Relaxed structures: SnBr2

Biaxial strain was applied to SnBr2 in the (001) plane. Positive strain is tensile. The atoms and the rest of the lattice relaxed, so that the only stress is the imposed one.

SnBr2 (Pnma), relaxed in vdW-DF-C09 (SIESTA):
{"group": "Pnma", "cell": {"a": 8.165, "b": 4.168, "c": 10.358}, "sites": [["Br", "4c", 0.0095, 0.75, 0.6806], ["Br", "4c", 0.1717, 0.25, 0.9471], ["Sn", "4c", 0.158, 0.75, 0.1628]]}

SnBr2 (Pnma), -1.2% biaxial strain in the (001) plane, relaxed in rev-vdW-DF2 (VASP):
{"group": "Pnma", "cell": {"a": 8.365, "b": 4.149, "c": 10.605}, "sites": [["Br", "4c", 0.0152, 0.75, 0.6834], ["Br", "4c", 0.1722, 0.25, 0.9493], ["Sn", "4c", 0.1366, 0.75, 0.1641]]}

SnBr2 (Pnma), -1.2% biaxial strain in the (001) plane, relaxed in vdW-DF-C09 (SIESTA):
{"group": "Pnma", "cell": {"a": 8.064, "b": 4.119, "c": 10.518}, "sites": [["Br", "4c", 0.0114, 0.75, 0.6834], ["Br", "4c", 0.1747, 0.25, 0.9471], ["Sn", "4c", 0.1605, 0.75, 0.1595]]}

SnBr2 (Pnma), -2.4% biaxial strain in the (001) plane, relaxed in rev-vdW-DF2 (VASP):
{"group": "Pnma", "cell": {"a": 8.263, "b": 4.098, "c": 10.786}, "sites": [["Br", "4c", 0.0181, 0.75, 0.6867], ["Br", "4c", 0.1753, 0.25, 0.9499], ["Sn", "4c", 0.1381, 0.75, 0.1611]]}

SnBr2 (Pnma), -2.4% biaxial strain in the (001) plane, relaxed in vdW-DF-C09 (SIESTA):
{"group": "Pnma", "cell": {"a": 7.966, "b": 4.069, "c": 10.708}, "sites": [["Br", "4c", 0.014, 0.75, 0.6863], ["Br", "4c", 0.1788, 0.25, 0.9473], ["Sn", "4c", 0.161, 0.75, 0.1566]]}

SnBr2 (Pnma), -3.6% biaxial strain in the (001) plane, relaxed in rev-vdW-DF2 (VASP):
{"group": "Pnma", "cell": {"a": 8.162, "b": 4.048, "c": 11.001}, "sites": [["Br", "4c", 0.0208, 0.75, 0.6906], ["Br", "4c", 0.179, 0.25, 0.9509], ["Sn", "4c", 0.1396, 0.75, 0.1576]]}

SnBr2 (Pnma), -3.6% biaxial strain in the (001) plane, relaxed in vdW-DF-C09 (SIESTA):
{"group": "Pnma", "cell": {"a": 7.868, "b": 4.019, "c": 10.948}, "sites": [["Br", "4c", 0.0172, 0.75, 0.6905], ["Br", "4c", 0.1839, 0.25, 0.9481], ["Sn", "4c", 0.1606, 0.75, 0.1528]]}

SnBr2 (Pnma), -3.6% biaxial strain in the (001) plane, other dimensions held, relaxed in rev-vdW-DF2 (VASP):
{"group": "Pnma", "cell": {"a": 8.162, "b": 4.048, "c": 10.446}, "sites": [["Br", "4c", 0.0139, 0.75, 0.6787], ["Br", "4c", 0.1724, 0.25, 0.9467], ["Sn", "4c", 0.1512, 0.75, 0.164]]}

SnBr2 (Pnma), -3.6% biaxial strain in the (001) plane, other dimensions held, relaxed in vdW-DF-C09 (SIESTA):
{"group": "Pnma", "cell": {"a": 7.868, "b": 4.019, "c": 10.365}, "sites": [["Br", "4c", 0.0082, 0.75, 0.6781], ["Br", "4c", 0.1743, 0.25, 0.9437], ["Sn", "4c", 0.1752, 0.75, 0.1576]]}
